Crystal record: Mn2STe (R3m)

The starting structure is that of CdTe (F-43m), with Cd replaced by Mn and half of the Te replaced by S in one ordered arrangement.

We optimised the atoms and lattice with plane-wave PBE in VASP, keeping the symmetry. For comparison we relaxed it with the machine-learned potential PET-OMat-S.

Computing times, on virtual CPUs of a shared server
Method | k-points | One run
PBE (VASP) | 10×10×10 | 3.7 min on 2 CPUs
PET-OMat-S | n/a | under 1 s on 1 CPU
One run is the wall time to compute the 4-atom cell from scratch, at fixed geometry with those k-points, plus any analysis of its bands, orbitals and charges, which differs between methods.

The density of states is a broadened average over interpolated bands, and can be 20% or more from the value at the Fermi level itself. The formation energy's elemental references include antiferromagnetic fcc Mn and the S8 molecule. The Fermi velocity is from interpolated bands, which at times puts it 10 to 20% too low. The spins were started parallel, and another order may lie lower.

{"space_group": "R3m (No. 160, hexagonal axes)", "abc_angstrom": [4.17, 4.17, 21.083], "angles": [90, 90, 120], "sites": [["S", "3a", 0, 0, 0.1264], ["Mn", "3a", 0, 0, 0.0126], ["Mn", "3a", 0, 0, 0.4894], ["Te", "3a", 0, 0, 0.6216]]}

Formation energy (eV/atom): PBE gives −0.237, PET-OMat-S gives −0.253
Spin moment per atom (μB): PBE gives 2.42
Volume per atom (Å³): PBE gives 26.46, PET-OMat-S gives 26.37
Bulk modulus (GPa): PET-OMat-S gives 26
Density of states at E_F (states/eV per atom): PBE gives 0.53
Mean Fermi velocity (10⁵ m/s): PBE gives 1.8

It has no band gap in PBE, and the states at the Fermi level are mainly Mn d.

At 0 K, PET-OMat-S finds no imaginary vibration in a supercell of 16 atoms.